Relaxed structures: Zr2RuZn

In Zr2RuZn, one Ru atom in 8 was replaced by Os, Ir or Pt. All runs used one cell of 32 atoms, in which the atoms and the lattice relaxed.

Zr2RuZn (P4/mmm), relaxed in PBEsol:
{"group": "P4/mmm", "cell": {"a": 3.248, "c": 6.597}, "sites": [["Ru", "1c", 0.5, 0.5, 0], ["Zn", "1d", 0.5, 0.5, 0.5], ["Zr", "2g", 0, 0, 0.2429]]}

Zr2RuZn (P4/mmm), relaxed in HSE06:
{"group": "P4/mmm", "cell": {"a": 3.264, "c": 6.695}, "sites": [["Ru", "1c", 0.5, 0.5, 0], ["Zn", "1d", 0.5, 0.5, 0.5], ["Zr", "2g", 0, 0, 0.2416]]}

Os substituting for Ru in Zr2RuZn (P4/mmm), 1 in 8, relaxed in r2SCAN:
{"group": "I4/mmm", "cell": {"a": 9.261, "c": 13.346}, "sites": [["Os", "2a", 0, 0, 0], ["Ru", "2b", 0, 0, 0.5], ["Ru", "4c", 0, 0.5, 0], ["Ru", "8h", 0.2497, 0.2497, 0.5], ["Zn", "4d", 0, 0.5, 0.25], ["Zn", "4e", 0, 0, 0.2508], ["Zn", "8f", 0.25, 0.25, 0.25], ["Zr", "16n", 0, 0.2498, 0.1217], ["Zr", "16n", 0, 0.2503, 0.3784]]}

Os substituting for Ru in Zr2RuZn (P4/mmm), 1 in 8, relaxed in PBEsol:
{"group": "I4/mmm", "cell": {"a": 9.188, "c": 13.203}, "sites": [["Os", "2a", 0, 0, 0], ["Ru", "2b", 0, 0, 0.5], ["Ru", "4c", 0, 0.5, 0], ["Ru", "8h", 0.2496, 0.2496, 0.5], ["Zn", "4d", 0, 0.5, 0.25], ["Zn", "4e", 0, 0, 0.2507], ["Zn", "8f", 0.25, 0.25, 0.25], ["Zr", "16n", 0, 0.2499, 0.1216], ["Zr", "16n", 0, 0.2502, 0.3785]]}

Os substituting for Ru in Zr2RuZn (P4/mmm), 1 in 8, relaxed in HSE06:
{"group": "I4/mmm", "cell": {"a": 9.234, "c": 13.39}, "sites": [["Os", "2a", 0, 0, 0], ["Ru", "2b", 0, 0, 0.5], ["Ru", "4c", 0, 0.5, 0], ["Ru", "8h", 0.2498, 0.2498, 0.5], ["Zn", "4d", 0, 0.5, 0.25], ["Zn", "4e", 0, 0, 0.2506], ["Zn", "8f", 0.25, 0.25, 0.25], ["Zr", "16n", 0, 0.2499, 0.121], ["Zr", "16n", 0, 0.2502, 0.3792]]}

Ir substituting for Ru in Zr2RuZn (P4/mmm), 1 in 8, relaxed in r2SCAN:
{"group": "I4/mmm", "cell": {"a": 9.253, "c": 13.372}, "sites": [["Ir", "2a", 0, 0, 0], ["Ru", "2b", 0, 0, 0.5], ["Ru", "4c", 0, 0.5, 0], ["Ru", "8h", 0.2496, 0.2496, 0], ["Zn", "4d", 0, 0.5, 0.25], ["Zn", "4e", 0, 0, 0.2523], ["Zn", "8f", 0.25, 0.25, 0.25], ["Zr", "16n", 0, 0.2502, 0.3787], ["Zr", "16n", 0, 0.2509, 0.1223]]}

Ir substituting for Ru in Zr2RuZn (P4/mmm), 1 in 8, relaxed in PBEsol:
{"group": "I4/mmm", "cell": {"a": 9.188, "c": 13.215}, "sites": [["Ir", "2a", 0, 0, 0], ["Ru", "2b", 0, 0, 0.5], ["Ru", "4c", 0, 0.5, 0], ["Ru", "8h", 0.2498, 0.2498, 0], ["Zn", "4d", 0, 0.5, 0.25], ["Zn", "4e", 0, 0, 0.2517], ["Zn", "8f", 0.25, 0.25, 0.25], ["Zr", "16n", 0, 0.25, 0.3788], ["Zr", "16n", 0, 0.251, 0.1221]]}

Ir substituting for Ru in Zr2RuZn (P4/mmm), 1 in 8, relaxed in HSE06:
{"group": "I4/mmm", "cell": {"a": 9.216, "c": 13.439}, "sites": [["Ir", "2a", 0, 0, 0], ["Ru", "2b", 0, 0, 0.5], ["Ru", "4c", 0, 0.5, 0], ["Ru", "8h", 0.2494, 0.2494, 0], ["Zn", "4d", 0, 0.5, 0.25], ["Zn", "4e", 0, 0, 0.2521], ["Zn", "8f", 0.25, 0.25, 0.25], ["Zr", "16n", 0, 0.2502, 0.3795], ["Zr", "16n", 0, 0.2512, 0.1217]]}

Pt substituting for Ru in Zr2RuZn (P4/mmm), 1 in 8, relaxed in r2SCAN:
{"group": "I4/mmm", "cell": {"a": 9.295, "c": 13.294}, "sites": [["Pt", "2a", 0, 0, 0], ["Ru", "2b", 0, 0, 0.5], ["Ru", "4c", 0, 0.5, 0], ["Ru", "8h", 0.2497, 0.2497, 0], ["Zn", "4d", 0, 0.5, 0.25], ["Zn", "4e", 0, 0, 0.2508], ["Zn", "8f", 0.25, 0.25, 0.25], ["Zr", "16n", 0, 0.2491, 0.3788], ["Zr", "16n", 0, 0.2528, 0.1228]]}

Pt substituting for Ru in Zr2RuZn (P4/mmm), 1 in 8, relaxed in PBEsol:
{"group": "I4/mmm", "cell": {"a": 9.234, "c": 13.119}, "sites": [["Pt", "2a", 0, 0, 0], ["Ru", "2b", 0, 0, 0.5], ["Ru", "4c", 0, 0.5, 0], ["Ru", "8h", 0.25, 0.25, 0], ["Zn", "4d", 0, 0.5, 0.25], ["Zn", "4e", 0, 0, 0.2501], ["Zn", "8f", 0.25, 0.25, 0.25], ["Zr", "16n", 0, 0.2489, 0.3787], ["Zr", "16n", 0, 0.253, 0.1226]]}

Pt substituting for Ru in Zr2RuZn (P4/mmm), 1 in 8, relaxed in HSE06:
{"group": "I4/mmm", "cell": {"a": 9.254, "c": 13.377}, "sites": [["Pt", "2a", 0, 0, 0], ["Ru", "2b", 0, 0, 0.5], ["Ru", "4c", 0, 0.5, 0], ["Ru", "8h", 0.2496, 0.2496, 0], ["Zn", "4d", 0, 0.5, 0.25], ["Zn", "4e", 0, 0, 0.2503], ["Zn", "8f", 0.25, 0.25, 0.25], ["Zr", "16n", 0, 0.249, 0.3797], ["Zr", "16n", 0, 0.2535, 0.1222]]}
